Relaxed structures: LaRhNiSnSb

Biaxial strain was applied to LaRhNiSnSb in the (100) plane. Positive strain is tensile. Indices refer to the conventional cell of the ordered crystal (P4/nmm). The atoms and the rest of the lattice relaxed, so that the only stress is the imposed one.

LaRhNiSnSb (P4/nmm), relaxed in r2SCAN (VASP):
{"group": "P4/nmm", "origin": 2, "cell": {"a": 4.437, "c": 10.499}, "sites": [["La", "2c", 0.25, 0.25, 0.7518], ["Ni", "2c", 0.25, 0.25, 0.3746], ["Rh", "2a", 0.25, 0.75, 0], ["Sb", "2c", 0.25, 0.25, 0.1385], ["Sn", "2b", 0.25, 0.75, 0.5]]}

LaRhNiSnSb (P4/nmm), relaxed in BEEF-vdW (VASP):
{"group": "P4/nmm", "origin": 2, "cell": {"a": 4.479, "c": 10.606}, "sites": [["La", "2c", 0.25, 0.25, 0.752], ["Ni", "2c", 0.25, 0.25, 0.3735], ["Rh", "2a", 0.25, 0.75, 0], ["Sb", "2c", 0.25, 0.25, 0.1384], ["Sn", "2b", 0.25, 0.75, 0.5]]}

LaRhNiSnSb (P4/nmm), -1% biaxial strain in the (100) plane, relaxed in r2SCAN (VASP):
{"group": "Pmmn", "origin": 2, "cell": {"a": 4.393, "b": 4.475, "c": 10.392}, "sites": [["La", "2b", 0.25, 0.75, 0.2483], ["Ni", "2b", 0.25, 0.75, 0.6244], ["Rh", "2a", 0.25, 0.25, 0.9984], ["Sb", "2b", 0.25, 0.75, 0.8611], ["Sn", "2a", 0.25, 0.25, 0.5009]]}

LaRhNiSnSb (P4/nmm), -1% biaxial strain in the (100) plane, relaxed in PBEsol (VASP):
{"group": "Pmmn", "origin": 2, "cell": {"a": 4.35, "b": 4.433, "c": 10.312}, "sites": [["La", "2b", 0.25, 0.75, 0.2484], ["Ni", "2b", 0.25, 0.75, 0.624], ["Rh", "2a", 0.25, 0.25, 0.9984], ["Sb", "2b", 0.25, 0.75, 0.8602], ["Sn", "2a", 0.25, 0.25, 0.5011]]}

LaRhNiSnSb (P4/nmm), -1% biaxial strain in the (100) plane, relaxed in BEEF-vdW (VASP):
{"group": "Pmmn", "origin": 2, "cell": {"a": 4.434, "b": 4.519, "c": 10.502}, "sites": [["La", "2b", 0.25, 0.75, 0.2481], ["Ni", "2b", 0.25, 0.75, 0.6254], ["Rh", "2a", 0.25, 0.25, 0.9983], ["Sb", "2b", 0.25, 0.75, 0.8613], ["Sn", "2a", 0.25, 0.25, 0.501]]}

LaRhNiSnSb (P4/nmm), -2% biaxial strain in the (100) plane, relaxed in r2SCAN (VASP):
{"group": "Pmmn", "origin": 2, "cell": {"a": 4.348, "b": 4.515, "c": 10.287}, "sites": [["La", "2b", 0.25, 0.75, 0.2481], ["Ni", "2b", 0.25, 0.75, 0.6235], ["Rh", "2a", 0.25, 0.25, 0.9967], ["Sb", "2b", 0.25, 0.75, 0.8608], ["Sn", "2a", 0.25, 0.25, 0.5018]]}

LaRhNiSnSb (P4/nmm), -2% biaxial strain in the (100) plane, relaxed in PBEsol (VASP):
{"group": "Pmmn", "origin": 2, "cell": {"a": 4.307, "b": 4.473, "c": 10.208}, "sites": [["La", "2b", 0.25, 0.75, 0.2482], ["Ni", "2b", 0.25, 0.75, 0.6229], ["Rh", "2a", 0.25, 0.25, 0.9966], ["Sb", "2b", 0.25, 0.75, 0.8598], ["Sn", "2a", 0.25, 0.25, 0.5023]]}

LaRhNiSnSb (P4/nmm), -2% biaxial strain in the (100) plane, relaxed in BEEF-vdW (VASP):
{"group": "Pmmn", "origin": 2, "cell": {"a": 4.389, "b": 4.56, "c": 10.396}, "sites": [["La", "2b", 0.25, 0.75, 0.2479], ["Ni", "2b", 0.25, 0.75, 0.6244], ["Rh", "2a", 0.25, 0.25, 0.9964], ["Sb", "2b", 0.25, 0.75, 0.861], ["Sn", "2a", 0.25, 0.25, 0.5021]]}

LaRhNiSnSb (P4/nmm), -3% biaxial strain in the (100) plane, relaxed in r2SCAN (VASP):
{"group": "Pmmn", "origin": 2, "cell": {"a": 4.304, "b": 4.556, "c": 10.182}, "sites": [["La", "2b", 0.25, 0.75, 0.2477], ["Ni", "2b", 0.25, 0.75, 0.6226], ["Rh", "2a", 0.25, 0.25, 0.9948], ["Sb", "2b", 0.25, 0.75, 0.8605], ["Sn", "2a", 0.25, 0.25, 0.5028]]}

LaRhNiSnSb (P4/nmm), -3% biaxial strain in the (100) plane, relaxed in PBEsol (VASP):
{"group": "Pmmn", "origin": 2, "cell": {"a": 4.263, "b": 4.515, "c": 10.104}, "sites": [["La", "2b", 0.25, 0.75, 0.2478], ["Ni", "2b", 0.25, 0.75, 0.6219], ["Rh", "2a", 0.25, 0.25, 0.9947], ["Sb", "2b", 0.25, 0.75, 0.8595], ["Sn", "2a", 0.25, 0.25, 0.5036]]}

LaRhNiSnSb (P4/nmm), -3% biaxial strain in the (100) plane, relaxed in BEEF-vdW (VASP):
{"group": "Pmmn", "origin": 2, "cell": {"a": 4.344, "b": 4.603, "c": 10.29}, "sites": [["La", "2b", 0.25, 0.75, 0.2475], ["Ni", "2b", 0.25, 0.75, 0.6234], ["Rh", "2a", 0.25, 0.25, 0.9944], ["Sb", "2b", 0.25, 0.75, 0.8608], ["Sn", "2a", 0.25, 0.25, 0.5033]]}

LaRhNiSnSb (P4/nmm), -3% biaxial strain in the (100) plane, other dimensions held, relaxed in r2SCAN (VASP):
{"group": "Pmmn", "origin": 2, "cell": {"a": 4.304, "b": 4.437, "c": 10.182}, "sites": [["La", "2b", 0.25, 0.75, 0.2493], ["Ni", "2b", 0.25, 0.75, 0.6233], ["Rh", "2a", 0.25, 0.25, 0.9973], ["Sb", "2b", 0.25, 0.75, 0.8595], ["Sn", "2a", 0.25, 0.25, 0.5016]]}

LaRhNiSnSb (P4/nmm), -3% biaxial strain in the (100) plane, other dimensions held, relaxed in PBEsol (VASP):
{"group": "Pmmn", "origin": 2, "cell": {"a": 4.263, "b": 4.394, "c": 10.104}, "sites": [["La", "2b", 0.25, 0.75, 0.2494], ["Ni", "2b", 0.25, 0.75, 0.6227], ["Rh", "2a", 0.25, 0.25, 0.9973], ["Sb", "2b", 0.25, 0.75, 0.8585], ["Sn", "2a", 0.25, 0.25, 0.5021]]}

LaRhNiSnSb (P4/nmm), -3% biaxial strain in the (100) plane, other dimensions held, relaxed in BEEF-vdW (VASP):
{"group": "Pmmn", "origin": 2, "cell": {"a": 4.344, "b": 4.479, "c": 10.29}, "sites": [["La", "2b", 0.25, 0.75, 0.2487], ["Ni", "2b", 0.25, 0.75, 0.6241], ["Rh", "2a", 0.25, 0.25, 0.9972], ["Sb", "2b", 0.25, 0.75, 0.8596], ["Sn", "2a", 0.25, 0.25, 0.5019]]}
